Monoclinic Hg3S2Se from first principles

The starting structure is that of HgS (P3_221), with 1/3 of the S replaced by Se in one ordered arrangement.

Structure relaxed by PBE+D3(BJ) in the program Quantum ESPRESSO. Also run on that structure: the hybrid HSE06@PBE (GPAW). Relaxed separately: the machine-learned potential PET-OMAD-S+D3(BJ).

Computing times, on virtual CPUs of a shared server
Method | k-points | One run
PBE+D3(BJ) (Quantum ESPRESSO) | 7×7×2 | 2.5 min on 8 CPUs
HSE06@PBE (GPAW) | 4×4×1 | not given
PET-OMAD-S+D3(BJ) | n/a | under 1 s on 1 CPU
One run is the wall time to compute the 12-atom cell from scratch, at fixed geometry with those k-points, plus any analysis of its bands, orbitals and charges, which differs between methods.

Spin-orbit coupling is left out of the properties listed below, though the crystal holds Hg. The formation energy's elemental references include the S8 molecule.

The crystal is monoclinic (C2). Its primitive cell in extended XYZ format, in Å:
12
Lattice="2.083 -3.6581 -0.0013 4.2096 -0.0023 -0.0013 0.1116 -0.0649 19.1845" pbc="T T T"
S 5.268 -1.867 3.148
S 3.187 -1.889 9.591
S 2.177 -0.069 16.034
S 3.159 -1.808 -0.001
Se 2.235 -0.053 6.368
Se 5.253 -1.809 12.814
Hg 4.875 -1.154 8.02
Hg 5.122 -3.665 1.572
Hg 2.756 -2.595 4.716
Hg 0.687 -1.085 17.609
Hg 2.992 -0.058 11.162
Hg 2.786 -2.613 14.466

Band gap (eV): PBE+D3(BJ) gives 0.97, HSE06@PBE gives 1.58
Formation energy (eV/atom): PBE+D3(BJ) gives −0.207, PET-OMAD-S+D3(BJ) gives −0.228
Volume per atom (Å³): PBE+D3(BJ) gives 24.61, PET-OMAD-S+D3(BJ) gives 22.24
Bulk modulus (GPa): PET-OMAD-S+D3(BJ) gives 40

In PBE+D3(BJ) the gap is direct; the valence edge is mainly Se p.

At 0 K, PET-OMAD-S+D3(BJ) finds no imaginary vibration in a supercell of 48 atoms.